Computed properties of Ta2W3 (P4/mmm)

The starting structure is a calculated one from the Alexandria database (agm005530186).

How was it computed?
Our DFT code relaxed the cell in r2SCAN, with our DFT code's soft PAW datasets, plane waves to 500 eV, Gaussian smearing of 0.1 eV. That geometry also served for the hybrid HSE12 (our DFT code). A copy was also relaxed with PBEsol (our DFT code) and the machine-learned potential PET-OMAD-S.

Computing times, on virtual CPUs of a shared Intel Xeon server
Method | k-points | One run
r2SCAN (our DFT code) | 9×9×2 | 88 s on 1 CPU
r2SCAN (VASP) | 9×9×2 | not given
PBEsol (our DFT code) | 9×9×2 | 43 s on 1 CPU
HSE06 (our DFT code) | 9×9×2 | 61 s on 6 CPUs
HSE12 (our DFT code) | 9×9×2 | 1.9 min on 6 CPUs
PET-OMAD-S | n/a | 1.5 s on 1 CPU
One run is the wall time to compute the 10-atom cell from scratch, at fixed geometry with those k-points, plus any analysis of its bands, orbitals and charges, which differs between methods.

HSE12 tends to make a metal's bands too wide and its moments too large, so a GGA is often nearer to measurement. HSE12 is a refit of the screened hybrid HSE06, with more exact exchange. The density of states is a broadened average over interpolated bands, and can be 20% or more from the value at the Fermi level itself.

What does the calculation predict?
Property | r2SCAN | PBEsol | PET-OMAD-S | HSE12
Formation energy (eV/atom) | −0.096 | −0.098 | −0.071 | n/a
Volume per atom (Å³) | 16.61 | 16.34 | 16.36 | n/a
Bulk modulus (GPa) | n/a | 276 | 244 | n/a
Density of states at E_F (states/eV per atom) | 0.57 | 0.57 | n/a | 0.48
Shear modulus (GPa) | n/a | 107 | 75 | n/a
Debye temperature from elasticity (K) | n/a | 316 | 266 | n/a
Highest phonon at Γ (cm⁻¹) | n/a | 206 | 199 | n/a

It has no band gap in r2SCAN, and the states at the Fermi level are mainly W d and Ta d. It has none in HSE06 or HSE12 either.

What is known of its stability?
At 0 K, PBEsol finds no imaginary vibration at the zone centre.

Where are the atoms?
The crystal is tetragonal (P4/mmm). Its primitive cell in extended XYZ format, in Å:
10
Lattice="3.2132 0 0 0 3.2132 0 0 0 16.0891" pbc="T T T"
Ta 0 0 3.194
Ta 0 0 12.896
Ta 0 0 6.425
Ta 0 0 9.664
W 0 0 0
W 1.607 1.607 8.045
W 1.607 1.607 1.554
W 1.607 1.607 14.535
W 1.607 1.607 4.799
W 1.607 1.607 11.29